Relaxed structures: MgLaNO

In MgLaNO, a fraction x of the O atoms was replaced by S. Every composition used one cell of 16 atoms with 4 of these sites, and the atoms and the lattice relaxed.

MgLaNO (Pmc21), relaxed in PBEsol (VASP):
{"group": "Pmc2_1", "cell": {"a": 4.004, "b": 5.975, "c": 5.383}, "sites": [["La", "2a", 0, 0.2129, 0.0066], ["Mg", "2b", 0.5, 0.314, 0.4886], ["N", "2a", 0, 0.1829, 0.5413], ["O", "2b", 0.5, 0.3744, 0.1236]]}

Mg4La4N4SO3 (Cm), relaxed in PBEsol (VASP):
{"group": "Cm", "cell": {"a": 11.558, "b": 7.675, "c": 8.205, "beta": 130.74}, "sites": [["La", "4b", 0.3479, 0.2442, 0.1861], ["La", "4b", 0.4069, 0.2631, 0.7794], ["Mg", "2a", 0.097, 0.5, 0.6782], ["Mg", "2a", 0.1286, 0.5, 0.2958], ["Mg", "2a", 0.1492, 0, 0.7278], ["Mg", "2a", 0.1631, 0, 0.314], ["N", "4b", 0.0426, 0.2443, 0.1566], ["N", "4b", 0.1433, 0.2516, 0.8333], ["O", "2a", 0.231, 0.5, 0.6128], ["O", "2a", 0.2727, 0, 0.6379], ["O", "2a", 0.3714, 0, 0.3783], ["S", "2a", 0.3853, 0.5, 0.4446]]}

Mg2La2N2SO (Pm), relaxed in r2SCAN (VASP):
{"group": "Pm", "cell": {"a": 6.211, "b": 3.766, "c": 6.408, "beta": 96.29}, "sites": [["La", "1b", 0.0321, 0.5, 0.8354], ["La", "1b", 0.5591, 0.5, 0.2281], ["Mg", "1a", 0.0601, 0, 0.2875], ["Mg", "1a", 0.466, 0, 0.6968], ["N", "1b", 0.414, 0.5, 0.8561], ["N", "1b", 0.9518, 0.5, 0.1605], ["O", "1a", 0.3732, 0, 0.3705], ["S", "1a", 0.8234, 0, 0.5652]]}

Mg2La2N2SO (Pm), relaxed in PBEsol (VASP):
{"group": "Pm", "cell": {"a": 6.164, "b": 3.753, "c": 6.377, "beta": 96.67}, "sites": [["La", "1a", 0.0292, 0, 0.8344], ["La", "1a", 0.561, 0, 0.2301], ["Mg", "1b", 0.0617, 0.5, 0.2854], ["Mg", "1b", 0.4644, 0.5, 0.6996], ["N", "1a", 0.4118, 0, 0.8579], ["N", "1a", 0.9497, 0, 0.1602], ["O", "1b", 0.3781, 0.5, 0.3685], ["S", "1b", 0.8238, 0.5, 0.564]]}

Mg4La4N4S3O (Cm), relaxed in PBEsol (VASP):
{"group": "Cm", "cell": {"a": 12.256, "b": 7.529, "c": 8.797, "beta": 132.72}, "sites": [["La", "4b", 0.0859, 0.2531, 0.4284], ["La", "4b", 0.1042, 0.2578, 0.9297], ["Mg", "2a", 0.3437, 0.5, 0.9351], ["Mg", "2a", 0.3562, 0, 0.991], ["Mg", "2a", 0.3747, 0.5, 0.5176], ["Mg", "2a", 0.3828, 0, 0.483], ["N", "4b", 0.3379, 0.2566, 0.0654], ["N", "4b", 0.4861, 0.2536, 0.5772], ["O", "2a", 0.2707, 0.5, 0.6457], ["S", "2a", 0.1185, 0, 0.1776], ["S", "2a", 0.1247, 0.5, 0.1975], ["S", "2a", 0.3208, 0, 0.6915]]}

MgLaNS (Pmc21), relaxed in r2SCAN (VASP):
{"group": "Pmc2_1", "cell": {"a": 3.809, "b": 6.162, "c": 6.764}, "sites": [["La", "2a", 0, 0.2381, 0.0902], ["Mg", "2b", 0.5, 0.2216, 0.5106], ["N", "2a", 0, 0.0918, 0.4318], ["S", "2b", 0.5, 0.4427, 0.8073]]}

MgLaNS (Pmc21), relaxed in PBEsol (VASP):
{"group": "Pmc2_1", "cell": {"a": 3.791, "b": 6.106, "c": 6.676}, "sites": [["La", "2a", 0, 0.2448, 0.0911], ["Mg", "2b", 0.5, 0.2131, 0.5129], ["N", "2a", 0, 0.0883, 0.4274], ["S", "2b", 0.5, 0.4449, 0.8085]]}
